Sr2RuCrO6 (I4/m)

The starting structure is that of Sr2CuOsO6 (I4/m), with Cu replaced by Cr, and Os replaced by Ru.

VASP relaxed the atoms and the lattice in PBE+U, with PBE PAW potentials (O, Cr_pv, Sr_sv, Ru_pv), a 520 eV cutoff, Gaussian smearing of 0.05 eV, U = 3.7 eV on Cr d and 4×4×3 k-points along the computed cell's own vectors. r2SCAN was run once at that geometry, with no U, from the same starting spins. Its potential for Cr has the 3p shell in the core. The spins are collinear and spin–orbit coupling is left out, so no moment has an orbital part. An atom's moment is the part within a sphere round it, so the atoms' moments needn't add up to the cell's. In a test, such moments on V to Ni lay typically 0.2 to 0.4 μB from measured ordered moments. In a test, a search of spin orders like the one below ended with antiparallel spins for three in four known antiferromagnets, and with parallel ones for seven in eight ferromagnets.

Computing times, on virtual CPUs of a shared server
Method | k-points | Work | Runs | Total CPU time
PBE+U (VASP) | 4×4×3 | 1 cell of 20 atoms, relaxed | 9 | 1.7 h
r2SCAN (VASP) | 4×4×3 | 1 cell of 20 atoms, fixed geometry | 1 | 24 min
A total includes any relaxation, mostly from another method's geometry, and further runs for band edges, spin states, other properties or references, whose cells and meshes can differ.

The PBE+U formation energy is against the pure elements, each relaxed by the same method but with no U on Cr. It includes the fitted corrections of Wang et al. (2021) that the Materials Project uses: −0.687 eV for each O and −1.999 eV for each Cr. In a test on known compounds, such values lay typically 0.05 eV per atom from measured enthalpies, and over 0.18 in one case of ten. It doesn't show whether the crystal is stable against other compounds.

The crystal is tetragonal (I4/m). Its 20-atom cell in fractional coordinates:
a, b, c = 5.579, 5.579, 7.909 Å; α, β, γ = 90°, 90°, 90°
O 0 0 0.7475
O 0.7059 0.7873 0
O 0 0 0.2525
O 0.7941 0.7127 0.5
O 0.2127 0.7059 0
O 0.2873 0.7941 0.5
O 0.5 0.5 0.2475
O 0.2059 0.2873 0.5
O 0.5 0.5 0.7525
O 0.2941 0.2127 0
O 0.7127 0.2059 0.5
O 0.7873 0.2941 0
Cr 0 0 0
Cr 0.5 0.5 0.5
Sr 0.5 0 0.75
Sr 0 0.5 0.75
Sr 0 0.5 0.25
Sr 0.5 0 0.25
Ru 0 0 0.5
Ru 0.5 0.5 0

Spin moments in μB, in the same order of atoms:
PBE+U: −0.11 0.11 −0.11 −0.11 0.11 −0.11 0.11 −0.11 0.11 0.11 −0.11 0.11 2.85 −2.85 0.00 0.00 0.00 0.00 −1.81 1.81
r2SCAN: −0.11 0.12 −0.11 −0.12 0.12 −0.12 0.11 −0.12 0.11 0.12 −0.12 0.12 2.74 −2.74 0.00 0.00 0.00 0.00 −1.94 1.94

Net spin moment of the 20-atom cell: PBE+U gives 0.00 μB, r2SCAN gives 0.00 μB
Formation energy: PBE+U gives −2.483 eV/atom
Volume: PBE+U gives 12.31 Å³ per atom

In PBE+U the state given has antiparallel spins that cancel, and a gap at the computed k-points. Its spins started with sizes of 4 μB on Cr and 2 μB on Ru. The cell was doubled to hold this order. The crystal was first relaxed from a start with parallel spins, and two other patterns of signs were then tried at that geometry. The lower lay 181 meV per atom of Cr or Ru below the first state, so it was relaxed in its turn and is the one given. The first had parallel spins, with a net moment of 7.33 μB for this cell. An order that wasn't tried may lie lower. The relaxation kept the symmetry of the atoms and their starting spins. Any distortions of under 0.02 Å were then averaged out.